Crystal record: LiBiO2 (P-6m2)

This crystal was built from CuSbO2 (P3m1; itself made from BeO by substitution) by replacing Cu by Li, then replacing Sb by Bi.

Method
The geometry is from PBE+D3(BJ) (our DFT code, 420 eV cutoff) under symmetry constraints. Single-point runs followed with the hybrid HSE06@PBE (GPAW). Values from the machine-learned potential SevenNet-0+D3(BJ) follow a separate relaxation.

Computing times, on virtual CPUs of a shared Intel Xeon (Granite Rapids) server
Method | k-points | One run
PBE+D3(BJ) (our DFT code) | 9×9×7 | 21 s on 1 CPU
r2SCAN+D3(BJ) (our DFT code) | 9×9×7 | 12 s on 1 CPU
HSE06@PBE (GPAW) | 5×5×4 | not given
SevenNet-0+D3(BJ) | n/a | under 1 s on 1 CPU
One run is the wall time to compute the 4-atom cell from scratch, at fixed geometry with those k-points, plus any analysis of its bands, orbitals and charges, which differs between methods.

A machine-learned potential finds that this structure, once disturbed, distorts and gains at least 85 meV per atom. The HSE06@PBE k-mesh misses a band edge, which was reached by a step of 0.30 eV along the PBE+D3(BJ) bands. Spin-orbit coupling is left out of the properties listed below, though the crystal holds Bi.

Structure
Hexagonal, P-6m2 (No. 187), with a = 3.970 Å, c = 4.557 Å
O 1c (1/3, 2/3, 0), 1f (2/3, 1/3, 1/2)
Li 1d (1/3, 2/3, 1/2)
Bi 1e (2/3, 1/3, 0)

Li has 5 O at 2.28 to 2.29 Å; Bi has 5 O at 2.28 to 2.29 Å.

Stability
At 0 K, PBE+D3(BJ) finds it unstable, with imaginary vibration at the zone centre (down to 40i cm⁻¹).

Properties
Property | PBE+D3(BJ) | HSE06@PBE | SevenNet-0+D3(BJ)
Band gap (eV) | 1.23 | 1.78 | n/a
Formation energy (eV/atom) | −1.410 | n/a | −1.463
Volume per atom (Å³) | 15.55 | n/a | 15.47
Harmonic-mean hole mass (m_e) | 0.24 | n/a | n/a
Highest TO phonon at Γ (cm⁻¹) | 362 | n/a | 339

In PBE+D3(BJ) the gap is indirect; the valence edge is mainly O p and Bi s; the conduction edge is mainly Bi p and O p.